Relaxed structures: Mg4Ag5Bi

Films of Mg4Ag5Bi with (110) faces were cut to different thicknesses. Each has the bulk's composition, and bare surfaces. Indices refer to the conventional cell of the ordered crystal (P4/mmm). The in-plane lattice was held at the bulk's, and all atoms relaxed.

Mg4Ag5Bi (P4/mmm), relaxed in PBEsol:
{"group": "P4/mmm", "cell": {"a": 3.362, "c": 16.726}, "sites": [["Ag", "1c", 0.5, 0.5, 0], ["Ag", "2h", 0.5, 0.5, 0.1914], ["Ag", "2h", 0.5, 0.5, 0.375], ["Bi", "1b", 0, 0, 0.5], ["Mg", "2g", 0, 0, 0.095], ["Mg", "2g", 0, 0, 0.2839]]}

The (110) surface of Mg4Ag5Bi (P4/mmm), 4.8 Å film, relaxed in r2SCAN:
20
Lattice="16.9078 0 0 0 4.7866 0 0 0 15.3773" pbc="T T F"
Bi 8.454 2.393 6.026
Mg 5.19 2.393 6.373
Mg 11.718 2.393 6.373
Mg 1.806 2.393 6.544
Mg 15.102 2.393 6.544
Ag 3.643 0 6.71
Ag 6.745 0 6.656
Ag 10.162 0 6.656
Ag 13.264 0 6.71
Ag 0 0 6.753
Ag 0 2.393 8.624
Ag 3.643 2.393 8.667
Ag 6.745 2.393 8.722
Ag 10.162 2.393 8.722
Ag 13.264 2.393 8.667
Mg 1.806 0 8.833
Mg 15.102 0 8.833
Mg 5.19 0 9.005
Mg 11.718 0 9.005
Bi 8.454 0 9.351

The (110) surface of Mg4Ag5Bi (P4/mmm), 4.8 Å film, relaxed in PBEsol:
20
Lattice="16.7283 0 0 0 4.7543 0 0 0 15.3773" pbc="T T F"
Bi 8.364 2.377 6.083
Mg 5.11 2.377 6.353
Mg 11.619 2.377 6.353
Mg 1.772 2.377 6.513
Mg 14.956 2.377 6.513
Ag 3.578 0 6.727
Ag 6.666 0 6.686
Ag 10.063 0 6.686
Ag 13.15 0 6.727
Ag 0 0 6.765
Ag 0 2.377 8.613
Ag 3.578 2.377 8.651
Ag 6.666 2.377 8.691
Ag 10.063 2.377 8.691
Ag 13.15 2.377 8.651
Mg 1.772 0 8.864
Mg 14.956 0 8.864
Mg 5.11 0 9.024
Mg 11.619 0 9.024
Bi 8.364 0 9.295

The (110) surface of Mg4Ag5Bi (P4/mmm), 7.1 Å film, relaxed in r2SCAN:
30
Lattice="16.9078 0 0 0 4.7866 0 0 0 17.7546" pbc="T T F"
Bi 8.454 2.393 6.299
Ag 6.411 0 6.498
Ag 10.496 0 6.498
Mg 4.952 2.393 6.482
Mg 11.956 2.393 6.482
Ag 3.355 0 6.625
Ag 13.552 0 6.625
Mg 1.655 2.393 6.585
Mg 15.253 2.393 6.585
Ag 0 0 6.669
Mg 1.678 0 8.877
Mg 4.956 0 8.877
Bi 8.454 0 8.877
Mg 11.952 0 8.877
Mg 15.23 0 8.877
Ag 0 2.393 8.877
Ag 3.398 2.393 8.877
Ag 6.51 2.393 8.877
Ag 10.397 2.393 8.877
Ag 13.51 2.393 8.877
Ag 0 0 11.086
Ag 3.355 0 11.129
Ag 13.552 0 11.129
Mg 1.655 2.393 11.169
Mg 15.253 2.393 11.169
Ag 6.411 0 11.257
Ag 10.496 0 11.257
Mg 4.952 2.393 11.273
Mg 11.956 2.393 11.273
Bi 8.454 2.393 11.455

The (110) surface of Mg4Ag5Bi (P4/mmm), 7.1 Å film, relaxed in PBEsol:
30
Lattice="16.7283 0 0 0 4.7543 0 0 0 17.7546" pbc="T T F"
Bi 8.364 2.377 6.34
Ag 6.364 0 6.539
Ag 10.364 0 6.539
Mg 4.902 2.377 6.481
Mg 11.826 2.377 6.481
Ag 3.305 0 6.632
Ag 13.424 0 6.632
Mg 1.636 2.377 6.568
Mg 15.092 2.377 6.568
Ag 0 0 6.67
Mg 1.655 0 8.877
Mg 4.894 0 8.877
Bi 8.364 0 8.877
Mg 11.834 0 8.877
Mg 15.074 0 8.877
Ag 0 2.377 8.877
Ag 3.344 2.377 8.877
Ag 6.455 2.377 8.877
Ag 10.273 2.377 8.877
Ag 13.384 2.377 8.877
Ag 0 0 11.084
Ag 3.305 0 11.122
Ag 13.424 0 11.122
Ag 6.364 0 11.216
Ag 10.364 0 11.216
Mg 1.636 2.377 11.186
Mg 15.092 2.377 11.186
Mg 4.902 2.377 11.274
Mg 11.826 2.377 11.274
Bi 8.364 2.377 11.415

The (110) surface of Mg4Ag5Bi (P4/mmm), 9.5 Å film, relaxed in r2SCAN:
40
Lattice="16.9078 0 0 0 4.7866 0 0 0 20.1319" pbc="T T F"
Bi 8.454 2.393 5.968
Mg 4.89 2.393 6.269
Mg 12.018 2.393 6.269
Ag 6.424 0 6.484
Ag 10.484 0 6.484
Ag 3.429 0 6.735
Ag 13.479 0 6.735
Mg 1.656 2.393 6.667
Mg 15.251 2.393 6.667
Ag 0 0 6.851
Ag 6.569 2.393 8.471
Ag 10.338 2.393 8.471
Ag 3.537 2.393 8.794
Ag 13.371 2.393 8.794
Bi 8.454 0 8.852
Mg 1.792 0 8.991
Mg 5.118 0 9.012
Mg 11.79 0 9.012
Mg 15.116 0 8.991
Ag 0 2.393 8.979
Mg 1.792 2.393 11.141
Mg 5.118 2.393 11.119
Mg 11.79 2.393 11.119
Mg 15.116 2.393 11.141
Ag 0 0 11.153
Ag 3.537 0 11.338
Ag 13.371 0 11.338
Bi 8.454 2.393 11.28
Ag 6.569 0 11.661
Ag 10.338 0 11.661
Ag 0 2.393 13.281
Ag 3.429 2.393 13.397
Ag 13.479 2.393 13.397
Mg 1.656 0 13.465
Mg 15.251 0 13.465
Ag 6.424 2.393 13.648
Ag 10.484 2.393 13.648
Mg 4.89 0 13.862
Mg 12.018 0 13.862
Bi 8.454 0 14.163

The (110) surface of Mg4Ag5Bi (P4/mmm), 9.5 Å film, relaxed in PBEsol:
40
Lattice="16.7283 0 0 0 4.7543 0 0 0 20.1319" pbc="T T F"
Bi 8.364 2.377 6.086
Mg 4.836 2.377 6.268
Mg 11.892 2.377 6.268
Ag 6.35 0 6.558
Ag 10.378 0 6.558
Mg 1.629 2.377 6.602
Mg 15.099 2.377 6.602
Ag 3.366 0 6.75
Ag 13.362 0 6.75
Ag 0 0 6.833
Ag 6.47 2.377 8.516
Ag 10.258 2.377 8.516
Ag 3.447 2.377 8.761
Ag 13.281 2.377 8.761
Bi 8.364 0 8.857
Ag 0 2.377 8.927
Mg 1.742 0 9.004
Mg 5.014 0 9.037
Mg 11.714 0 9.037
Mg 14.987 0 9.004
Mg 1.742 2.377 11.128
Mg 5.014 2.377 11.095
Mg 11.714 2.377 11.095
Mg 14.987 2.377 11.128
Ag 0 0 11.204
Bi 8.364 2.377 11.275
Ag 3.447 0 11.371
Ag 13.281 0 11.371
Ag 6.47 0 11.616
Ag 10.258 0 11.616
Ag 0 2.377 13.299
Ag 3.366 2.377 13.382
Ag 13.362 2.377 13.382
Mg 1.629 0 13.53
Mg 15.099 0 13.53
Ag 6.35 2.377 13.574
Ag 10.378 2.377 13.574
Mg 4.836 0 13.864
Mg 11.892 0 13.864
Bi 8.364 0 14.046
